Crystal record: Ba3EuO4 (Pm-3m)

Ba3EuO4 was derived from EuO (Fm-3m) by replacing 75% of the Eu by Ba in an ordered pattern.

How was it computed?
The geometry is from PBE (420 eV cutoff) under symmetry constraints. Values from the machine-learned potential MACE-MPA-0 follow a separate relaxation.

Computing times, on virtual CPUs of a shared Intel Xeon (Granite Rapids) server
Method | k-points | One run
PBE | 8×8×8 | 62 s on 1 CPU
HSE06 | 4×4×4 | 3.3 min on 2 CPUs
MACE-MPA-0 | n/a | under 1 s on 1 CPU
One run is the wall time to compute the 8-atom cell from scratch, at fixed geometry with those k-points, plus any analysis of its bands, orbitals and charges, which differs between methods.

A machine-learned potential finds that this structure, once disturbed, distorts and gains at least 27 meV per atom. PBE often misses the gap of magnetic compounds like this one. PBE: Without U the 4f levels lie too near the Fermi level. Bulk Ba3EuO4 was computed with parallel spins. At its relaxed geometry under PBE, the lower of two antiparallel starts ends within 15 meV per magnetic atom, so the true order is left open.

Where are the atoms?
Cubic, Pm-3m (No. 221), with a = 5.470 Å
O 3c (0, 1/2, 1/2), 1a (0, 0, 0)
Ba 3d (0, 0, 1/2)
Eu 1b (1/2, 1/2, 1/2)

Ba has 6 O at 2.73 Å; Eu has 6 O at 2.73 Å.

What does the calculation predict?
Property | PBE | MACE-MPA-0
Formation energy (eV/atom) | −2.522 | −2.615
Spin moment per atom (μB) | 0.87 | n/a
Volume per atom (Å³) | 20.46 | 20.77
Bulk modulus (GPa) | 73 | 70
Shear modulus (GPa) | 39 | 39
Debye temperature from elasticity (K) | 301 | 301

It has no band gap in PBE.

What is known of its stability?
At 0 K, PBE finds it unstable, with imaginary vibration at the zone centre (down to 175i cm⁻¹).